Relaxed structures: MgS

Biaxial strain was applied to MgS in the (001) plane. Positive strain is tensile. The atoms and the rest of the lattice relaxed, so that the only stress is the imposed one.

MgS (Fm-3m), relaxed in PBEsol (VASP):
{"group": "Fm-3m", "cell": {"a": 5.178}, "sites": [["Mg", "4a", 0, 0, 0], ["S", "4b", 0, 0, 0.5]]}

MgS (Fm-3m), relaxed in RPBE (Quantum ESPRESSO):
{"group": "Fm-3m", "cell": {"a": 5.274}, "sites": [["Mg", "4a", 0, 0, 0], ["S", "4b", 0, 0, 0.5]]}

MgS (Fm-3m), relaxed in MS2 (GPAW):
{"group": "Fm-3m", "cell": {"a": 5.188}, "sites": [["Mg", "4a", 0, 0, 0], ["S", "4b", 0, 0, 0.5]]}

MgS (Fm-3m), relaxed in PBE+D3(BJ) (CP2K):
{"group": "Fm-3m", "cell": {"a": 5.198}, "sites": [["Mg", "4a", 0, 0, 0], ["S", "4b", 0, 0, 0.5]]}

MgS (Fm-3m), -1% biaxial strain in the (001) plane, relaxed in PBEsol (VASP):
{"group": "I4/mmm", "cell": {"a": 3.625, "c": 5.207}, "sites": [["Mg", "2a", 0, 0, 0], ["S", "2b", 0, 0, 0.5]]}

MgS (Fm-3m), -1% biaxial strain in the (001) plane, relaxed in RPBE (Quantum ESPRESSO):
{"group": "I4/mmm", "cell": {"a": 3.692, "c": 5.308}, "sites": [["Mg", "2a", 0, 0, 0], ["S", "2b", 0, 0, 0.5]]}

MgS (Fm-3m), -1% biaxial strain in the (001) plane, relaxed in MS2 (GPAW):
{"group": "I4/mmm", "cell": {"a": 3.632, "c": 5.218}, "sites": [["Mg", "2a", 0, 0, 0], ["S", "2b", 0, 0, 0.5]]}

MgS (Fm-3m), -1% biaxial strain in the (001) plane, relaxed in PBE+D3(BJ) (CP2K):
{"group": "I4/mmm", "cell": {"a": 3.639, "c": 5.219}, "sites": [["Mg", "2a", 0, 0, 0], ["S", "2b", 0, 0, 0.5]]}

MgS (Fm-3m), +1% biaxial strain in the (001) plane, relaxed in PBEsol (VASP):
{"group": "I4/mmm", "cell": {"a": 3.698, "c": 5.151}, "sites": [["Mg", "2a", 0, 0, 0], ["S", "2b", 0, 0, 0.5]]}

MgS (Fm-3m), +1% biaxial strain in the (001) plane, relaxed in RPBE (Quantum ESPRESSO):
{"group": "I4/mmm", "cell": {"a": 3.767, "c": 5.242}, "sites": [["Mg", "2a", 0, 0, 0], ["S", "2b", 0, 0, 0.5]]}

MgS (Fm-3m), +1% biaxial strain in the (001) plane, relaxed in MS2 (GPAW):
{"group": "I4/mmm", "cell": {"a": 3.705, "c": 5.159}, "sites": [["Mg", "2a", 0, 0, 0], ["S", "2b", 0, 0, 0.5]]}

MgS (Fm-3m), +1% biaxial strain in the (001) plane, relaxed in PBE+D3(BJ) (CP2K):
{"group": "I4/mmm", "cell": {"a": 3.712, "c": 5.178}, "sites": [["Mg", "2a", 0, 0, 0], ["S", "2b", 0, 0, 0.5]]}

MgS (Fm-3m), +2% biaxial strain in the (001) plane, relaxed in PBEsol (VASP):
{"group": "I4/mmm", "cell": {"a": 3.735, "c": 5.125}, "sites": [["Mg", "2a", 0, 0, 0], ["S", "2b", 0, 0, 0.5]]}

MgS (Fm-3m), +2% biaxial strain in the (001) plane, relaxed in RPBE (Quantum ESPRESSO):
{"group": "I4/mmm", "cell": {"a": 3.804, "c": 5.211}, "sites": [["Mg", "2a", 0, 0, 0], ["S", "2b", 0, 0, 0.5]]}

MgS (Fm-3m), +2% biaxial strain in the (001) plane, relaxed in MS2 (GPAW):
{"group": "I4/mmm", "cell": {"a": 3.742, "c": 5.131}, "sites": [["Mg", "2a", 0, 0, 0], ["S", "2b", 0, 0, 0.5]]}

MgS (Fm-3m), +2% biaxial strain in the (001) plane, relaxed in PBE+D3(BJ) (CP2K):
{"group": "I4/mmm", "cell": {"a": 3.749, "c": 5.158}, "sites": [["Mg", "2a", 0, 0, 0], ["S", "2b", 0, 0, 0.5]]}

MgS (Fm-3m), +2% biaxial strain in the (001) plane, other dimensions held, relaxed in PBEsol (VASP):
{"group": "I4/mmm", "cell": {"a": 3.735, "c": 5.178}, "sites": [["Mg", "2a", 0, 0, 0], ["S", "2b", 0, 0, 0.5]]}

MgS (Fm-3m), +2% biaxial strain in the (001) plane, other dimensions held, relaxed in RPBE (Quantum ESPRESSO):
{"group": "I4/mmm", "cell": {"a": 3.804, "c": 5.274}, "sites": [["Mg", "2a", 0, 0, 0], ["S", "2b", 0, 0, 0.5]]}

MgS (Fm-3m), +2% biaxial strain in the (001) plane, other dimensions held, relaxed in MS2 (GPAW):
{"group": "I4/mmm", "cell": {"a": 3.742, "c": 5.188}, "sites": [["Mg", "2a", 0, 0, 0], ["S", "2b", 0, 0, 0.5]]}

MgS (Fm-3m), +2% biaxial strain in the (001) plane, other dimensions held, relaxed in PBE+D3(BJ) (CP2K):
{"group": "I4/mmm", "cell": {"a": 3.749, "c": 5.198}, "sites": [["Mg", "2a", 0, 0, 0], ["S", "2b", 0, 0, 0.5]]}
